Magnetic moments of W2CoZn2O8 (C2/c)

The starting structure is that of Mg2Nb2VO8 (C2/c), with V replaced by Co, Mg replaced by Zn, and Nb replaced by W.

Method
VASP relaxed the atoms and the lattice in PBE+U, with PBE PAW potentials (O, Co, Zn, W_sv), a 520 eV cutoff, Gaussian smearing of 0.05 eV, U = 3.32 eV on Co d, U = 6.2 eV on W d and 4×4×4 k-points along the computed cell's own vectors. r2SCAN was run once at that geometry, with no U, from the same starting spins. The spins are collinear and spin–orbit coupling is left out, so no moment has an orbital part. An atom's moment is the part within a sphere round it, so the atoms' moments needn't add up to the cell's. In a test, such moments on V to Ni lay typically 0.2 to 0.4 μB from measured ordered moments. In a test, a search of spin orders like the one below ended with antiparallel spins for three in four known antiferromagnets, and with parallel ones for seven in eight ferromagnets.

Computing times, on virtual CPUs of a shared server
Method | k-points | Work | Runs | Total CPU time
PBE+U (VASP) | 4×4×4 | 1 cell of 26 atoms, relaxed | 6 | 14 h
r2SCAN (VASP) | 4×4×4 | 1 cell of 26 atoms, fixed geometry | 1 | 4.6 h
A total includes any relaxation, mostly from another method's geometry, and further runs for band edges, spin states, other properties or references, whose cells and meshes can differ.

The PBE+U formation energy is against the pure elements, each relaxed by the same method but with no U on Co or W. It includes the fitted corrections of Wang et al. (2021) that the Materials Project uses: −0.687 eV for each O, −1.638 eV for each Co and −4.438 eV for each W. In a test on known compounds, such values lay typically 0.05 eV per atom from measured enthalpies, and over 0.18 in one case of ten. It doesn't show whether the crystal is stable against other compounds.

Structure
The crystal is monoclinic (C2/c). Its 26-atom cell in fractional coordinates:
a, b, c = 10.148, 10.148, 5.372 Å; α, β, γ = 90.66°, 90.66°, 33.62°
O 0.1897 0.944 0.4255
O 0.056 0.8103 0.0745
O 0.8103 0.056 0.5745
O 0.944 0.1897 0.9255
O 0.4334 0.6812 0.9007
O 0.3188 0.5666 0.5993
O 0.5666 0.3188 0.0993
O 0.6812 0.4334 0.4007
O 0.2705 0.0749 0.0844
O 0.9251 0.7295 0.4156
O 0.8463 0.5432 0.1471
O 0.4568 0.1537 0.3529
O 0.1537 0.4568 0.8529
O 0.5432 0.8463 0.6471
O 0.0749 0.2705 0.5844
O 0.7295 0.9251 0.9156
Co 0.6514 0.3486 0.75
Co 0.3486 0.6514 0.25
Zn 0.4388 0.1313 0.7178
Zn 0.8687 0.5612 0.7822
Zn 0.5612 0.8687 0.2822
Zn 0.1313 0.4388 0.2178
W 0.2645 0.9618 0.7772
W 0.0382 0.7355 0.7228
W 0.7355 0.0382 0.2228
W 0.9618 0.2645 0.2772

Spin moments in μB, in the same order of atoms:
PBE+U: 0.01 0.01 0.01 0.01 0.07 0.07 0.07 0.07 0.00 0.00 −0.01 −0.01 −0.01 −0.01 0.00 0.00 2.72 2.72 −0.01 −0.01 −0.01 −0.01 −0.87 −0.87 −0.87 −0.87
r2SCAN: 0.02 0.02 0.02 0.02 0.07 0.07 0.07 0.07 0.00 0.00 −0.02 −0.02 −0.02 −0.02 0.00 0.00 2.60 2.60 −0.01 −0.01 −0.01 −0.01 −0.77 −0.77 −0.77 −0.77

Results
Net spin moment of the 26-atom cell: PBE+U gives 2.00 μB, r2SCAN gives 2.00 μB
Formation energy: PBE+U gives −1.877 eV/atom
Volume: PBE+U gives 11.78 Å³ per atom

In PBE+U the state given has antiparallel spins that don't cancel, and a gap at the computed k-points. Its spins started with sizes of 4 μB on Co and 0.6 μB on W. The crystal was first relaxed from a start with parallel spins, and two other patterns of signs were then tried at that geometry. The lower lay 17 meV per atom of Co or W below the first state, so it was relaxed in its turn and is the one given. The first had parallel spins, with a net moment of 10.00 μB for this cell. An order that wasn't tried may lie lower. The relaxation kept the symmetry of the atoms and their starting spins. Any distortions of under 0.02 Å were then averaged out.